Relaxed structures: GaInAlN3

In GaInAlN3, a fraction x of the In atoms was replaced by Y. Every composition used one cell of 12 atoms with 2 of these sites, and the atoms and the lattice relaxed.

GaInAlN3 (C2/m), relaxed in optB88-vdW (SIESTA):
{"group": "C2/m", "cell": {"a": 16.201, "b": 3.094, "c": 5.388, "beta": 109.23}, "sites": [["Al", "2a", 0, 0, 0], ["Al", "2d", 0, 0.5, 0.5], ["Ga", "4i", 0.1636, 0.5, 0.332], ["In", "4i", 0.1637, 0, 0.8283], ["N", "4i", 0.0722, 0.5, 0.9108], ["N", "4i", 0.0757, 0, 0.4016], ["N", "4i", 0.2439, 0, 0.2658]]}

Ga2YInAl2N6 (Cm), unstable to distortion according to a learned potential, relaxed in PBEsol (VASP):
{"group": "Cm", "cell": {"a": 16.053, "b": 3.098, "c": 5.32, "beta": 109.16}, "sites": [["Al", "2a", 0.0008, 0, 0.9998], ["Al", "2a", 0.0029, 0.5, 0.5016], ["Ga", "2a", 0.1662, 0.5, 0.0025], ["Ga", "2a", 0.3383, 0, 0.0016], ["In", "2a", 0.1625, 0, 0.5023], ["N", "2a", 0.0733, 0, 0.7432], ["N", "2a", 0.074, 0.5, 0.2332], ["N", "2a", 0.2412, 0, 0.2222], ["N", "2a", 0.2528, 0.5, 0.7867], ["N", "2a", 0.4253, 0.5, 0.2404], ["N", "2a", 0.4273, 0, 0.769], ["Y", "2a", 0.3356, 0.5, 0.4975]]}

Ga2YInAl2N6 (Cm), unstable to distortion according to a learned potential, relaxed in optB88-vdW (SIESTA):
{"group": "Cm", "cell": {"a": 16.312, "b": 3.147, "c": 5.4, "beta": 109.11}, "sites": [["Al", "2a", 0.0006, 0, 0.9997], ["Al", "2a", 0.0033, 0.5, 0.5032], ["Ga", "2a", 0.1672, 0.5, 0.0039], ["Ga", "2a", 0.3383, 0, 0.0019], ["In", "2a", 0.1621, 0, 0.5018], ["N", "2a", 0.0725, 0, 0.7412], ["N", "2a", 0.0732, 0.5, 0.2324], ["N", "2a", 0.2416, 0, 0.2253], ["N", "2a", 0.2528, 0.5, 0.7859], ["N", "2a", 0.425, 0.5, 0.2399], ["N", "2a", 0.4272, 0, 0.7663], ["Y", "2a", 0.3361, 0.5, 0.4983]]}

GaYAlN3 (C2/m), unstable to distortion according to a learned potential, relaxed in optB88-vdW (SIESTA):
{"group": "C2/m", "cell": {"a": 16.487, "b": 3.191, "c": 5.376, "beta": 108.55}, "sites": [["Al", "2a", 0, 0, 0], ["Al", "2d", 0, 0.5, 0.5], ["Ga", "4i", 0.1658, 0.5, 0.3244], ["N", "4i", 0.0724, 0.5, 0.9067], ["N", "4i", 0.0727, 0, 0.3869], ["N", "4i", 0.2447, 0, 0.2647], ["Y", "4i", 0.1606, 0, 0.815]]}
